MoWO6 (Pma2)

MoWO6 was derived from WO3 (Pbcm) by replacing 50% of the W by Mo in an ordered pattern.

Structure relaxed by HSE06 in our DFT code. Also run on that structure: MVS (VASP). Relaxed separately: r2SCAN (our DFT code) and the machine-learned potential PET-OMAD-S.

Computing times, on virtual CPUs of a shared AMD EPYC server
Method | k-points | One run
HSE06 (our DFT code) | 4×2×2 | 86 s on 1 CPU
r2SCAN (our DFT code) | 7×4×4 | 96 s on 1 CPU
r2SCAN (our DFT code, second run) | 7×4×4 | 51 s on 1 CPU
MVS (VASP) | 7×4×4 | not given
HISS (our DFT code) | 4×2×2 | 1.8 min on 1 CPU
PET-OMAD-S | n/a | under 1 s on 1 CPU
One run is the wall time to compute the 16-atom cell from scratch, at fixed geometry with those k-points, plus any analysis of its bands, orbitals and charges, which differs between methods. Semilocal runs correct the energies, forces and stresses of HSE06 (our DFT code) and HISS (our DFT code) for a coarse k-mesh, and a single run's time leaves them out.

Spin-orbit coupling is left out of the properties listed below, though the crystal holds W. MVS is the meta-GGA “made very simple”, a forerunner of SCAN. The HSE06 k-mesh is coarse, which can put its gap about 0.05 eV off.

The crystal is orthorhombic (Pma2). Its primitive cell in POSCAR format:
MoWO6
1.0
3.9416 0 0
0 7.7102 0
0 0 7.3553
O Mo W
12 2 2
Direct
0.9994 0.4988 0.5007
0.9994 0.4988 0.9993
0.9994 0.0012 0.4993
0.9994 0.0012 0.0007
0.9886 0.7391 0.75
0.0105 0.2592 0.25
0.9886 0.7609 0.25
0.0105 0.2408 0.75
0.4929 0.983 0.75
0.502 0.0185 0.25
0.4929 0.517 0.25
0.502 0.4815 0.75
0.0724 0.4633 0.75
0.0724 0.0367 0.25
0.9348 0.5359 0.25
0.9348 0.9641 0.75

Mo has 6 O at 1.70 to 2.25 Å; W has 6 O at 1.75 to 2.20 Å.

Band gap (eV): HSE06 gives 2.59, r2SCAN gives 1.58, MVS gives 1.87
Formation energy (eV/atom): HSE06 gives −1.996, r2SCAN gives −2.183
Volume per atom (Å³): HSE06 gives 13.97, r2SCAN gives 14.06, PET-OMAD-S gives 13.97

In HSE06 the gap is nearly direct.

At 0 K, HSE06 finds no imaginary vibration at the zone centre, though PBEsol in our DFT code finds it unstable, with imaginary vibration at the zone centre (down to 33i cm⁻¹).